Ba3Co4Sn4 (I-43m)

The starting structure is that of Ca3Ir4Ge4 (I-43m), with Ir replaced by Co, Ca replaced by Ba, and Ge replaced by Sn.

VASP relaxed the atoms and the lattice in PBE, with PBE PAW potentials (Co, Sn_d, Ba_sv_GW), a 520 eV cutoff, Gaussian smearing of 0.1 eV and 5×5×5 k-points along the computed cell's own vectors. The spins are collinear and spin–orbit coupling is left out, so no moment has an orbital part. An atom's moment is the part within a sphere round it, so the atoms' moments needn't add up to the cell's. In a test, a search of spin orders like the one below ended with antiparallel spins for three in four known antiferromagnets, and with parallel ones for seven in eight ferromagnets.

Computing times, on virtual CPUs of a shared server
Method | k-points | Work | Runs | Total CPU time
PBE (VASP) | 5×5×5 | 1 cell of 11 atoms, relaxed | 5 | 10 h
A total includes any relaxation, mostly from another method's geometry, and further runs for band edges, spin states, other properties or references, whose cells and meshes can differ.

The PBE formation energy is against the pure elements, each relaxed by the same method, and has no fitted corrections. In a test on known compounds, such values lay typically 0.05 eV per atom from measured enthalpies, and over 0.18 in one case of ten. It doesn't show whether the crystal is stable against other compounds.

Net spin moment of the 11-atom cell: PBE gives 0.04 μB
Formation energy: PBE gives −0.224 eV/atom
Volume: PBE gives 24.02 Å³ per atom

In PBE the state given has no atom with a moment of 0.1 μB or more, and no gap or one of under 0.1 eV. Its spins started with sizes of 2.5 μB on Co. The crystal was first relaxed from a start with parallel spins, and two other patterns of signs were then tried at that geometry. The first state is the one given. The nearest other had antiparallel spins that cancel, and lay within 1 meV per atom of Co of it, above or below. So small a difference leaves the true order open. The relaxation kept the symmetry of the atoms and their starting spins. Any distortions of under 0.02 Å were then averaged out.

The crystal is cubic (I-43m). Its 11-atom cell in fractional coordinates:
a, b, c = 7.002, 7.002, 7.002 Å; α, β, γ = 109.47°, 109.47°, 109.47°
Co 0.2246 0 0
Co 0 0.2246 0
Co 0 0 0.2246
Co 0.7754 0.7754 0.7754
Sn 0.608 0 0
Sn 0 0.608 0
Sn 0 0 0.608
Sn 0.392 0.392 0.392
Ba 0 0.5 0.5
Ba 0.5 0 0.5
Ba 0.5 0.5 0

Spin moments in μB, in the same order of atoms:
PBE: 0.01 0.01 0.01 0.01 0.00 0.00 0.00 0.00 0.00 0.00 0.00